Relaxed structures: TiTaAgAl3

Films of TiTaAgAl3 with (010) faces were cut to different thicknesses. Each has the bulk's composition, and bare surfaces. Indices refer to the conventional cell of the ordered crystal (Amm2). The in-plane lattice was held at the bulk's, and all atoms relaxed.

The (010) surface of TiTaAgAl3 (Amm2), 4.0 Å film, relaxed in PBE (GPAW):
12
Lattice="11.9873 0 0 0 4.1563 0 0 0 14.9926" pbc="T T F"
Ag 1.789 2.078 6.312
Al 6.079 2.078 6.431
Ti 4.025 0 6.472
Ta 8.123 0 6.65
Al 11.98 0 6.569
Al 9.96 2.078 6.704
Ta 2.13 0 8.343
Al 3.966 2.078 8.288
Al 5.987 0 8.423
Ti 10.018 0 8.52
Al 0.086 2.078 8.562
Ag 7.782 2.078 8.681

The (010) surface of TiTaAgAl3 (Amm2), 6.0 Å film, relaxed in PBE (GPAW):
18
Lattice="11.9873 0 0 0 4.1563 0 0 0 16.9853" pbc="T T F"
Al 6.085 2.078 6.387
Al 9.925 2.078 6.449
Ta 8.041 0 6.472
Al 11.93 0 6.492
Ag 1.864 2.078 6.477
Ti 4.108 0 6.809
Ta 1.898 0 8.493
Al 6.193 0 8.493
Ti 9.995 0 8.493
Al 3.983 2.078 8.493
Ag 8.006 2.078 8.493
Al 11.886 2.078 8.493
Ti 4.108 0 10.176
Ta 8.041 0 10.513
Al 11.93 0 10.493
Ag 1.864 2.078 10.508
Al 9.925 2.078 10.536
Al 6.085 2.078 10.598

The (010) surface of TiTaAgAl3 (Amm2), 8.0 Å film, relaxed in PBE (GPAW):
24
Lattice="11.9873 0 0 0 4.1563 0 0 0 18.9779" pbc="T T F"
Ag 1.826 2.078 6.319
Al 6.17 2.078 6.412
Al 11.712 0 6.511
Ta 8.099 0 6.605
Al 9.881 2.078 6.635
Ti 4.206 0 6.652
Ta 1.894 0 8.289
Al 3.952 2.078 8.333
Al 6.166 0 8.504
Al 11.93 2.078 8.473
Ag 8.032 2.078 8.659
Ti 10.042 0 8.755
Ti 4.049 0 10.223
Ag 2.038 2.078 10.319
Al 0.173 0 10.474
Al 5.937 2.078 10.505
Al 9.946 2.078 10.645
Ta 7.888 0 10.689
Ti 10.199 0 12.326
Al 3.887 2.078 12.343
Ta 2.106 0 12.373
Al 5.719 0 12.467
Al 0.176 2.078 12.565
Ag 7.82 2.078 12.659
